Relaxed structures: BaAg2IrF8

One point defect at a time was put into BaAg2IrF8: F vacancy (2-fold site); Cu interstitial; Li interstitial. The perfect cell has 36 atoms. Its lattice was held, and the atoms relaxed.

BaAg2IrF8 (P2/m), spin-polarized, relaxed in r2SCAN:
{"group": "P2/m", "cell": {"a": 4.437, "b": 7.722, "c": 5.519, "beta": 97.72}, "sites": [["Ag", "2i", 0, 0.2524, 0], ["Ba", "1g", 0.5, 0, 0.5], ["F", "2m", 0.0367, 0, 0.7594], ["F", "2n", 0.1209, 0.5, 0.2834], ["F", "4o", 0.4025, 0.3099, 0.7146], ["Ir", "1h", 0.5, 0.5, 0.5]]}

A neutral F vacancy (2-fold site) in BaAg2IrF8 (P2/m), 36-atom cell, spin-polarized, relaxed in r2SCAN:
35
Lattice="5.0935 0 -5.5475 0 -7.7222 0 -8.2147 0 -5.3443" pbc="T T T"
F -2.485 -3.661 -9.907
F -3.121 -7.662 -9.516
F -0.804 -5.265 -8.74
F -0.306 -2.471 -8.589
Ir -5.319 -4.052 -8.318
Ba -5.486 -0.16 -8.285
Ir -1.774 -3.666 -8.083
Ba -1.168 -7.703 -7.804
F -3.487 -4.626 -7.559
F 2.225 -5.232 -7.389
F -2.74 -2.101 -7.418
F 2.437 -2.353 -7.251
F -5.888 -5.494 -7.042
F -5.616 -2.626 -6.959
F 1.172 -7.655 -6.623
F -3.513 -7.45 -6.556
F -0.901 -3.785 -6.335
Ag 0.771 -2.035 -5.468
Ag -7.884 -5.79 -5.386
Ag 0.686 -5.673 -5.374
Ag -4.048 -1.783 -5.276
Ag -4.241 -5.726 -5.169
F 3.107 -5.486 -4.327
F -3.384 -3.794 -4.171
F 3.305 -2.519 -4.208
F 0.368 -0.043 -4.127
F -4.214 -7.694 -3.879
F -1.29 -5.356 -3.935
F -1.181 -2.375 -3.845
F 1.149 -3.775 -3.75
Ir -1.97 -3.835 -2.835
Ba -1.846 -7.67 -2.695
F -0.555 -3.904 -1.534
F 0.475 -7.716 -1.391
Ag 0.02 -1.826 -0.208

A neutral F vacancy (2-fold site) in BaAg2IrF8 (P2/m), 36-atom cell, spin-polarized, relaxed in PBEsol:
35
Lattice="5.0666 0 -5.515 0 -7.6188 0 -8.2088 0 -5.3473" pbc="T T T"
F -2.57 -3.645 -9.889
F -3.183 -7.545 -9.524
F -0.833 -5.21 -8.767
F -0.344 -2.455 -8.626
Ir -5.337 -3.981 -8.275
Ba -5.495 -0.148 -8.227
Ir -1.805 -3.626 -8.092
Ba -1.189 -7.612 -7.874
F -3.508 -4.557 -7.54
F -2.762 -2.056 -7.428
F 2.32 -5.227 -7.242
F 2.395 -2.344 -7.195
F -5.886 -5.405 -6.992
F -5.591 -2.564 -6.912
F 1.065 -7.592 -6.638
F -3.484 -7.328 -6.579
F -0.932 -3.718 -6.347
Ag -8.005 -5.707 -5.452
Ag 0.687 -5.594 -5.375
Ag 0.705 -1.987 -5.412
Ag -3.884 -1.787 -5.284
Ag -4.168 -5.659 -5.166
F 3.046 -5.41 -4.274
F 3.272 -2.466 -4.157
F 0.407 -7.616 -4.073
F -3.392 -3.778 -4.125
F -1.252 -5.269 -3.898
F -1.245 -2.297 -3.87
F -4.17 -0.005 -3.907
F 1.128 -3.693 -3.703
Ir -1.954 -3.789 -2.798
Ba -1.857 -7.581 -2.691
F -0.509 -3.818 -1.5
F 0.434 -0.012 -1.382
Ag 0.005 -1.811 -0.193

A neutral Cu interstitial in BaAg2IrF8 (P2/m), 36-atom cell, spin-polarized, relaxed in r2SCAN:
37
Lattice="5.0935 0 -5.5475 0 -7.7222 0 -8.2147 0 -5.3443" pbc="T T T"
F -3.723 -0.012 -9.53
F -2.856 -3.874 -9.278
Ir -1.26 -3.873 -8.165
Ba -1.343 -0.012 -8.196
Ir -5.734 -3.874 -7.985
Ba -5.796 -0.012 -7.731
F 0.342 -3.872 -7.062
F -1.78 -5.378 -6.99
F -1.784 -2.369 -6.992
F -6.288 -5.347 -6.756
F -4.156 -3.873 -6.84
F -6.288 -2.399 -6.756
F -3.405 -0.012 -6.633
F 1.691 -0.012 -6.642
Ag 4.875 -5.585 -5.589
Ag 4.877 -2.162 -5.588
Ag 0.904 -5.671 -5.493
Ag 0.907 -2.075 -5.492
Cu 3.147 -0.012 -5.489
Ag -3.849 -5.752 -5.39
Ag -3.853 -1.994 -5.389
F 0.567 -0.012 -4.215
F -1.278 -5.342 -4.142
F -1.277 -2.404 -4.142
F -3.435 -3.873 -3.981
F -4.278 -0.012 -4.043
F 0.987 -3.873 -3.906
F -5.84 -5.369 -3.808
F 3.05 -5.383 -3.808
F -5.844 -2.375 -3.81
F 3.051 -2.364 -3.808
Ba -1.826 -0.012 -3.201
Ir -1.809 -3.873 -2.912
F -2.356 -5.36 -1.722
F -0.276 -3.873 -1.709
F -2.355 -2.385 -1.722
F 0.016 -0.012 -1.293

A neutral Cu interstitial in BaAg2IrF8 (P2/m), 36-atom cell, spin-polarized, relaxed in PBEsol:
37
Lattice="5.0666 0 -5.515 0 -7.6188 0 -8.2088 0 -5.3473" pbc="T T T"
F -3.733 -0.012 -9.497
F -2.864 -3.821 -9.265
Ba -1.399 -0.012 -8.202
Ir -1.268 -3.821 -8.137
Ir -5.735 -3.821 -7.953
Ba -5.827 -0.012 -7.739
F -1.793 -5.324 -6.97
F 0.328 -3.822 -7.009
F -1.793 -2.319 -6.97
F -4.184 -3.821 -6.782
F -6.31 -5.283 -6.735
F -6.31 -2.359 -6.735
F -3.465 -0.012 -6.643
F 1.698 -0.012 -6.605
Ag 4.804 -5.491 -5.564
Ag 4.804 -2.151 -5.564
Ag 0.921 -5.597 -5.467
Ag 0.921 -2.046 -5.467
Cu 3.145 -0.012 -5.456
Ag -3.856 -5.698 -5.374
Ag -3.855 -1.945 -5.374
F -1.28 -5.278 -4.152
F -1.28 -2.364 -4.152
F 0.549 -0.012 -4.197
F -3.431 -3.821 -4.02
F -4.251 -0.012 -4.004
F 1.003 -3.821 -3.89
F -5.824 -5.312 -3.811
F 3.056 -5.317 -3.765
F -5.824 -2.331 -3.81
F 3.055 -2.325 -3.765
Ba -1.817 -0.012 -3.179
Ir -1.823 -3.821 -2.928
F -2.365 -5.295 -1.737
F -0.294 -3.821 -1.728
F -2.366 -2.348 -1.737
F 0.015 -0.012 -1.298

A neutral Li interstitial in BaAg2IrF8 (P2/m), 36-atom cell, spin-polarized, relaxed in r2SCAN:
37
Lattice="5.0935 0 -5.5475 0 -7.7222 0 -8.2147 0 -5.3443" pbc="T T T"
F -3.526 -7.664 -9.624
F -2.813 -4.035 -9.256
F -0.804 -2.398 -9.234
F -0.668 -5.393 -9.147
Ba -1.553 -7.713 -8.072
Ir -1.301 -3.901 -8.013
F 2.642 -5.294 -7.138
F -6.244 -5.245 -7.073
F 2.608 -2.322 -7.147
F -5.985 -2.245 -7.093
F -4.06 -3.9 -6.999
F 0.296 -3.784 -6.897
F -1.855 -2.362 -6.872
F -1.751 -5.402 -6.778
F -3.84 -7.65 -6.74
F 2.264 -0.018 -5.82
Ag 0.753 -5.664 -5.526
Ag 0.583 -1.864 -5.55
Li 3.771 -0.941 -5.546
Ag -4.077 -5.721 -5.382
Ag -7.541 -2.476 -5.406
Ag -3.926 -1.922 -5.411
F -0.023 -7.601 -4.452
F 3.055 -5.325 -4.113
F 1.086 -3.687 -4.058
F 3.298 -2.311 -4.13
F -1.414 -2.28 -3.982
F -1.32 -5.219 -3.93
F -3.517 -3.779 -3.894
F -4.389 -0.031 -3.89
Ba 2.259 -7.627 -2.985
Ba -2.068 -7.627 -2.892
Ir 2.668 -3.794 -2.922
Ir -1.933 -3.78 -2.785
F -0.333 -3.855 -1.692
F -0.007 -0.428 -1.337
Ag -0.208 -5.77 -0.169

A neutral Li interstitial in BaAg2IrF8 (P2/m), 36-atom cell, spin-polarized, relaxed in PBEsol:
37
Lattice="5.0666 0 -5.515 0 -7.6188 0 -8.2088 0 -5.3473" pbc="T T T"
F -3.576 -7.535 -9.592
F -0.867 -2.345 -9.265
F -2.807 -4.021 -9.225
F -0.644 -5.323 -9.145
Ir -5.566 -3.741 -8.218
Ba -1.58 -7.601 -8.125
Ir -1.28 -3.838 -8.019
F 2.533 -5.223 -7.139
F 2.654 -2.275 -7.061
F -6.249 -5.187 -7.036
F -4.073 -3.852 -6.972
F -5.984 -2.207 -7.031
F 0.294 -3.682 -6.879
F -1.856 -2.309 -6.888
F -1.687 -5.335 -6.783
F -3.816 -7.527 -6.725
F 2.227 -7.614 -5.785
Ag 0.693 -5.571 -5.478
Ag 0.589 -1.807 -5.527
Li 3.725 -0.95 -5.522
Ag -7.604 -2.531 -5.446
Ag -3.895 -1.87 -5.417
Ag -3.965 -5.64 -5.339
F 0.013 -7.497 -4.348
F 3.022 -5.248 -4.079
F 3.293 -2.271 -4.054
F -1.478 -5.192 -4.012
F 1.075 -3.624 -4.02
F -1.406 -2.267 -3.975
F -3.567 -3.664 -3.912
F -4.349 -0.047 -3.876
Ba -2.057 -7.543 -2.859
Ba 2.257 -7.515 -2.937
Ir -1.972 -3.74 -2.799
F -0.359 -3.906 -1.711
F 0.003 -0.41 -1.316
Ag -0.252 -5.719 -0.193
